Relaxed structures: CsAg3O2

In CsAg3O2, every Ag atom was replaced by Li or Au. Each began in the structure of CsAg3O2, and the atoms and the lattice relaxed within its symmetry.

CsAu3O2 (P-3m1), relaxed in PBE (VASP):
{"group": "P-3m1", "cell": {"a": 6.177, "c": 5.253}, "sites": [["Au", "3e", 0, 0.5, 0], ["Cs", "1b", 0, 0, 0.5], ["O", "2d", "1/3", "2/3", 0.1894]]}

CsAu3O2 (P-3m1), held on the lattice of CsAg3O2, relaxed in PBE (VASP):
{"group": "P-3m1", "cell": {"a": 5.801, "c": 5.707}, "sites": [["Au", "3e", 0, 0.5, 0], ["Cs", "1b", 0, 0, 0.5], ["O", "2d", "1/3", "2/3", 0.2117]]}
